Computed properties of MgMoO4 (I41/amd)

MgMoO4 was derived from CaCrO4 (I41/amd) by replacing Ca by Mg, then replacing Cr by Mo.

Method
Structure relaxed by PBEsol in the program VASP. Also run on that structure: the hybrid HSE06 (VASP). Relaxed separately: the machine-learned potential MACE-MPA-0.

Computing times, on virtual CPUs of a shared server
Method | k-points | One run
PBEsol (VASP) | 6×6×6 | 1.7 min on 1 CPU
TPSS (VASP) | 6×6×6 | 3.7 min on 2 CPUs
HSE06 (VASP) | 3×3×3 | 5.6 min on 4 CPUs
MACE-MPA-0 | n/a | under 1 s on 1 CPU
One run is the wall time to compute the 12-atom cell from scratch, at fixed geometry with those k-points, plus any analysis of its bands, orbitals and charges, which differs between methods.

Structure
The crystal is tetragonal, I41/amd (No. 141, origin choice 1), with a = 6.731 Å, c = 6.598 Å. Its sites are O 16h (0.290, 0, 0.089); Mg 4a (0, 0, 0); Mo 4b (0, 0, 1/2). Mg has 4 O at 2.04 Å; Mo has 4 O at 1.77 Å.

Properties
Band gap (eV): PBEsol gives 3.68, HSE06 gives 5.11
Formation energy (eV/atom): PBEsol gives −2.302
Volume per atom (Å³): PBEsol gives 12.45, MACE-MPA-0 gives 13.09
Harmonic-mean electron mass (m_e): PBEsol gives 1.533
Harmonic-mean hole mass (m_e): PBEsol gives 3.77
Long-wavelength refractive index: PBEsol gives 1.90
Highest TO phonon at Γ (cm⁻¹): PBEsol gives 945, MACE-MPA-0 gives 916

In PBEsol the gap is direct; the valence edge is mainly O p; the conduction edge is mainly Mo d and O p.

Stability
At 0 K, PBEsol finds a vibration that is very soft or unstable.